Relaxed structures: V3Ge

In V3Ge, every Ge atom was replaced by Si or Pb. Each began in the structure of V3Ge, and the atoms and the lattice relaxed within its symmetry.

V3Ge (Pm-3n), relaxed in AM05 (Quantum ESPRESSO):
{"group": "Pm-3n", "cell": {"a": 4.698}, "sites": [["Ge", "2a", 0, 0, 0], ["V", "6c", 0, 0.5, 0.25]]}

V3Si (Pm-3n), relaxed in AM05 (Quantum ESPRESSO):
{"group": "Pm-3n", "cell": {"a": 4.645}, "sites": [["Si", "2a", 0, 0, 0], ["V", "6c", 0, 0.5, 0.25]]}

V3Si (Pm-3n), relaxed in MS2 (VASP):
{"group": "Pm-3n", "cell": {"a": 4.681}, "sites": [["Si", "2a", 0, 0, 0], ["V", "6c", 0, 0.5, 0.25]]}

V3Pb (Pm-3n), relaxed in AM05 (Quantum ESPRESSO):
{"group": "Pm-3n", "cell": {"a": 4.95}, "sites": [["Pb", "2a", 0, 0, 0], ["V", "6c", 0, 0.5, 0.25]]}

V3Pb (Pm-3n), relaxed in MS2 (VASP):
{"group": "Pm-3n", "cell": {"a": 4.968}, "sites": [["Pb", "2a", 0, 0, 0], ["V", "6c", 0, 0.5, 0.25]]}

V3Si (Pm-3n), held on the lattice of V3Ge, relaxed in r2SCAN (our DFT code):
{"group": "Pm-3n", "cell": {"a": 4.736}, "sites": [["Si", "2a", 0, 0, 0], ["V", "6c", 0, 0.5, 0.25]]}

V3Si (Pm-3n), held on the lattice of V3Ge, relaxed in AM05 (Quantum ESPRESSO):
{"group": "Pm-3n", "cell": {"a": 4.698}, "sites": [["Si", "2a", 0, 0, 0], ["V", "6c", 0, 0.5, 0.25]]}

V3Si (Pm-3n), held on the lattice of V3Ge, relaxed in MS2 (VASP):
{"group": "Pm-3n", "cell": {"a": 4.731}, "sites": [["Si", "2a", 0, 0, 0], ["V", "6c", 0, 0.5, 0.25]]}
